Relaxed structures: RuPd2NiSi4

A uniaxial stress strained RuPd2NiSi4 along [100]. Positive strain is tensile. Indices refer to the conventional cell of the ordered crystal (Pm). The atoms and the rest of the lattice relaxed, so that the only stress is the imposed one.

RuPd2NiSi4 (Pm), -2.4% uniaxial strain along [100], relaxed in PBEsol (VASP):
{"group": "Pm", "cell": {"a": 5.463, "b": 3.179, "c": 6.191, "beta": 90.46}, "sites": [["Ni", "1a", 0.5044, 0, 0.3005], ["Pd", "1a", 0.0045, 0, 0.1985], ["Pd", "1b", 0.996, 0.5, 0.8088], ["Ru", "1b", 0.4947, 0.5, 0.6886], ["Si", "1a", 0.1933, 0, 0.5606], ["Si", "1a", 0.6689, 0, 0.9411], ["Si", "1b", 0.3349, 0.5, 0.0695], ["Si", "1b", 0.8033, 0.5, 0.4323]]}

RuPd2NiSi4 (Pm), -1.2% uniaxial strain along [100], relaxed in PBEsol (VASP):
{"group": "Pm", "cell": {"a": 5.531, "b": 3.151, "c": 6.184, "beta": 90.47}, "sites": [["Ni", "1a", 0.5041, 0, 0.3006], ["Pd", "1a", 0.0044, 0, 0.1985], ["Pd", "1b", 0.9961, 0.5, 0.8086], ["Ru", "1b", 0.4952, 0.5, 0.6881], ["Si", "1a", 0.1939, 0, 0.5597], ["Si", "1a", 0.6693, 0, 0.9426], ["Si", "1b", 0.3341, 0.5, 0.0686], ["Si", "1b", 0.8029, 0.5, 0.4333]]}

RuPd2NiSi4 (Pm), +1.2% uniaxial strain along [100], relaxed in PBEsol (VASP):
{"group": "Pm", "cell": {"a": 5.665, "b": 3.1, "c": 6.161, "beta": 90.48}, "sites": [["Ni", "1a", 0.5038, 0, 0.3007], ["Pd", "1a", 0.004, 0, 0.1988], ["Pd", "1b", 0.9964, 0.5, 0.8084], ["Ru", "1b", 0.4954, 0.5, 0.6871], ["Si", "1a", 0.1956, 0, 0.5582], ["Si", "1a", 0.6702, 0, 0.9448], ["Si", "1b", 0.3327, 0.5, 0.0671], ["Si", "1b", 0.8018, 0.5, 0.4349]]}

RuPd2NiSi4 (Pm), +2.4% uniaxial strain along [100], relaxed in PBEsol (VASP):
{"group": "Pm", "cell": {"a": 5.732, "b": 3.079, "c": 6.148, "beta": 90.5}, "sites": [["Ni", "1a", 0.5037, 0, 0.3006], ["Pd", "1a", 0.0037, 0, 0.1994], ["Pd", "1b", 0.9967, 0.5, 0.8083], ["Ru", "1b", 0.4956, 0.5, 0.6865], ["Si", "1a", 0.1967, 0, 0.5578], ["Si", "1a", 0.6706, 0, 0.9455], ["Si", "1b", 0.3322, 0.5, 0.0664], ["Si", "1b", 0.8009, 0.5, 0.4355]]}

RuPd2NiSi4 (Pm), +2.4% uniaxial strain along [100], other dimensions held, relaxed in PBEsol (VASP):
{"group": "Pm", "cell": {"a": 5.732, "b": 3.123, "c": 6.175, "beta": 90.49}, "sites": [["Ni", "1a", 0.503, 0, 0.2998], ["Pd", "1a", 0.0027, 0, 0.2001], ["Pd", "1b", 0.9973, 0.5, 0.8084], ["Ru", "1b", 0.4961, 0.5, 0.6866], ["Si", "1a", 0.1972, 0, 0.5593], ["Si", "1a", 0.6706, 0, 0.9441], ["Si", "1b", 0.3323, 0.5, 0.067], ["Si", "1b", 0.8009, 0.5, 0.4346]]}
